Relaxed structures: La2ZrTiO7

One point defect at a time was put into La2ZrTiO7: La-on-Ti antisite; La-on-Zr antisite. The perfect cell has 44 atoms. Its lattice was held, and the atoms relaxed.

La2ZrTiO7 (Imma), relaxed in r2SCAN:
{"group": "Imma", "cell": {"a": 7.508, "b": 7.514, "c": 10.628}, "sites": [["La", "4b", 0, 0, 0.5], ["La", "4c", 0.25, 0.25, 0.25], ["O", "4e", 0, 0.25, 0.0636], ["O", "4e", 0, 0.25, 0.3742], ["O", "4e", 0, 0.25, 0.662], ["O", "16j", 0.195, 0.041, 0.8763], ["Ti", "4a", 0, 0, 0], ["Zr", "4d", 0.25, 0.25, 0.75]]}

La2ZrTiO7 (Imma), relaxed in PBEsol:
{"group": "Imma", "cell": {"a": 7.456, "b": 7.468, "c": 10.56}, "sites": [["La", "4b", 0, 0, 0.5], ["La", "4c", 0.25, 0.25, 0.25], ["O", "4e", 0, 0.25, 0.0644], ["O", "4e", 0, 0.25, 0.3743], ["O", "4e", 0, 0.25, 0.6609], ["O", "16j", 0.1963, 0.04, 0.8762], ["Ti", "4a", 0, 0, 0], ["Zr", "4d", 0.25, 0.25, 0.75]]}

La2ZrTiO7 (Imma), relaxed in r2SCAN+rVV10:
{"group": "Imma", "cell": {"a": 7.485, "b": 7.499, "c": 10.6}, "sites": [["La", "4b", 0, 0, 0.5], ["La", "4c", 0.25, 0.25, 0.25], ["O", "4e", 0, 0.25, 0.0639], ["O", "4e", 0, 0.25, 0.3743], ["O", "4e", 0, 0.25, 0.6617], ["O", "16j", 0.1953, 0.0408, 0.8763], ["Ti", "4a", 0, 0, 0], ["Zr", "4d", 0.25, 0.25, 0.75]]}

A neutral La-on-Ti antisite in La2ZrTiO7 (Imma), 44-atom cell, spin-polarized, relaxed in r2SCAN:
{"group": "P2/m", "cell": {"a": 7.514, "b": 7.508, "c": 10.628, "beta": 90.0}, "sites": [["La", "1b", 0, 0.5, 0], ["La", "1c", 0, 0, 0.5], ["La", "1e", 0.5, 0.5, 0], ["La", "1f", 0, 0.5, 0.5], ["La", "1g", 0.5, 0, 0.5], ["La", "4o", 0.2499, 0.2412, 0.7598], ["O", "2m", 0.2513, 0, 0.9359], ["O", "2m", 0.2577, 0, 0.6274], ["O", "2m", 0.2688, 0, 0.3327], ["O", "2n", 0.2473, 0.5, 0.1644], ["O", "2n", 0.2506, 0.5, 0.8772], ["O", "2n", 0.275, 0.5, 0.5985], ["O", "4o", 0.0257, 0.2637, 0.3614], ["O", "4o", 0.0413, 0.1953, 0.1179], ["O", "4o", 0.4356, 0.311, 0.3825], ["O", "4o", 0.4583, 0.1946, 0.1216], ["Ti", "1a", 0, 0, 0], ["Ti", "1d", 0.5, 0, 0], ["Ti", "1h", 0.5, 0.5, 0.5], ["Zr", "4o", 0.2474, 0.2443, 0.246]]}

A neutral La-on-Ti antisite in La2ZrTiO7 (Imma), 44-atom cell, spin-polarized, relaxed in PBEsol:
{"group": "P2/m", "cell": {"a": 7.468, "b": 7.456, "c": 10.56, "beta": 90.0}, "sites": [["La", "1b", 0, 0.5, 0], ["La", "1c", 0, 0, 0.5], ["La", "1e", 0.5, 0.5, 0], ["La", "1f", 0, 0.5, 0.5], ["La", "1g", 0.5, 0, 0.5], ["La", "4o", 0.2542, 0.244, 0.7575], ["O", "2m", 0.2517, 0, 0.9364], ["O", "2m", 0.257, 0, 0.6269], ["O", "2m", 0.2653, 0, 0.3342], ["O", "2n", 0.2478, 0.5, 0.1631], ["O", "2n", 0.2508, 0.5, 0.8778], ["O", "2n", 0.276, 0.5, 0.5991], ["O", "4o", 0.0234, 0.2643, 0.3615], ["O", "4o", 0.0381, 0.1975, 0.1183], ["O", "4o", 0.4349, 0.3081, 0.3824], ["O", "4o", 0.4585, 0.1959, 0.1218], ["Ti", "1a", 0, 0, 0], ["Ti", "1d", 0.5, 0, 0], ["Ti", "1h", 0.5, 0.5, 0.5], ["Zr", "4o", 0.2477, 0.2448, 0.2461]]}

A neutral La-on-Ti antisite in La2ZrTiO7 (Imma), 44-atom cell, spin-polarized, relaxed in r2SCAN+rVV10:
{"group": "P2/m", "cell": {"a": 7.499, "b": 7.485, "c": 10.6, "beta": 90.0}, "sites": [["La", "1b", 0, 0.5, 0], ["La", "1c", 0, 0, 0.5], ["La", "1e", 0.5, 0.5, 0], ["La", "1f", 0, 0.5, 0.5], ["La", "1g", 0.5, 0, 0.5], ["La", "4o", 0.2508, 0.2414, 0.7596], ["O", "2m", 0.2513, 0, 0.936], ["O", "2m", 0.2575, 0, 0.6272], ["O", "2m", 0.2684, 0, 0.3333], ["O", "2n", 0.2475, 0.5, 0.1641], ["O", "2n", 0.2506, 0.5, 0.8772], ["O", "2n", 0.2747, 0.5, 0.5985], ["O", "4o", 0.0253, 0.2637, 0.3614], ["O", "4o", 0.0409, 0.1958, 0.1179], ["O", "4o", 0.4366, 0.3106, 0.3822], ["O", "4o", 0.4584, 0.1949, 0.1215], ["Ti", "1a", 0, 0, 0], ["Ti", "1d", 0.5, 0, 0], ["Ti", "1h", 0.5, 0.5, 0.5], ["Zr", "4o", 0.2471, 0.2443, 0.2459]]}

A neutral La-on-Zr antisite in La2ZrTiO7 (Imma), 44-atom cell, spin-polarized, relaxed in r2SCAN:
{"group": "P2/m", "cell": {"a": 7.508, "b": 7.514, "c": 10.628, "beta": 90.0}, "sites": [["La", "1a", 0, 0, 0], ["La", "1b", 0, 0.5, 0], ["La", "1c", 0, 0, 0.5], ["La", "1e", 0.5, 0.5, 0], ["La", "1g", 0.5, 0, 0.5], ["La", "4o", 0.2538, 0.2517, 0.2534], ["O", "2m", 0.2451, 0, 0.6895], ["O", "2m", 0.2509, 0, 0.3793], ["O", "2m", 0.2701, 0, 0.1095], ["O", "2n", 0.2511, 0.5, 0.414], ["O", "2n", 0.2554, 0.5, 0.1248], ["O", "2n", 0.2594, 0.5, 0.8039], ["O", "4o", 0.0426, 0.2391, 0.8635], ["O", "4o", 0.0558, 0.2894, 0.6221], ["O", "4o", 0.4248, 0.2085, 0.879], ["O", "4o", 0.4451, 0.2898, 0.6257], ["Ti", "4o", 0.2472, 0.2497, 0.7468], ["Zr", "1d", 0.5, 0, 0], ["Zr", "1f", 0, 0.5, 0.5], ["Zr", "1h", 0.5, 0.5, 0.5]]}

A neutral La-on-Zr antisite in La2ZrTiO7 (Imma), 44-atom cell, spin-polarized, relaxed in PBEsol:
{"group": "P2/m", "cell": {"a": 7.456, "b": 7.468, "c": 10.56, "beta": 90.0}, "sites": [["La", "1a", 0, 0, 0], ["La", "1b", 0, 0.5, 0], ["La", "1c", 0, 0, 0.5], ["La", "1e", 0.5, 0.5, 0], ["La", "1g", 0.5, 0, 0.5], ["La", "4o", 0.2538, 0.2517, 0.2534], ["O", "2m", 0.2455, 0, 0.6886], ["O", "2m", 0.251, 0, 0.3792], ["O", "2m", 0.2696, 0, 0.1102], ["O", "2n", 0.2511, 0.5, 0.413], ["O", "2n", 0.2552, 0.5, 0.1249], ["O", "2n", 0.2587, 0.5, 0.8054], ["O", "4o", 0.0404, 0.2385, 0.8639], ["O", "4o", 0.0534, 0.2884, 0.6226], ["O", "4o", 0.4262, 0.2094, 0.8791], ["O", "4o", 0.4457, 0.2891, 0.6256], ["Ti", "4o", 0.2473, 0.2503, 0.7472], ["Zr", "1d", 0.5, 0, 0], ["Zr", "1f", 0, 0.5, 0.5], ["Zr", "1h", 0.5, 0.5, 0.5]]}

A neutral La-on-Zr antisite in La2ZrTiO7 (Imma), 44-atom cell, spin-polarized, relaxed in r2SCAN+rVV10:
{"group": "P2/m", "cell": {"a": 7.485, "b": 7.499, "c": 10.6, "beta": 90.0}, "sites": [["La", "1a", 0, 0, 0], ["La", "1b", 0, 0.5, 0], ["La", "1c", 0, 0, 0.5], ["La", "1e", 0.5, 0.5, 0], ["La", "1g", 0.5, 0, 0.5], ["La", "4o", 0.2543, 0.2518, 0.2534], ["O", "2m", 0.2452, 0, 0.6892], ["O", "2m", 0.2509, 0, 0.3792], ["O", "2m", 0.2699, 0, 0.1097], ["O", "2n", 0.2511, 0.5, 0.4136], ["O", "2n", 0.2552, 0.5, 0.1249], ["O", "2n", 0.2593, 0.5, 0.8044], ["O", "4o", 0.0423, 0.2391, 0.8635], ["O", "4o", 0.0554, 0.2891, 0.6222], ["O", "4o", 0.4255, 0.2088, 0.8789], ["O", "4o", 0.4451, 0.2896, 0.6256], ["Ti", "4o", 0.247, 0.2496, 0.7468], ["Zr", "1d", 0.5, 0, 0], ["Zr", "1f", 0, 0.5, 0.5], ["Zr", "1h", 0.5, 0.5, 0.5]]}
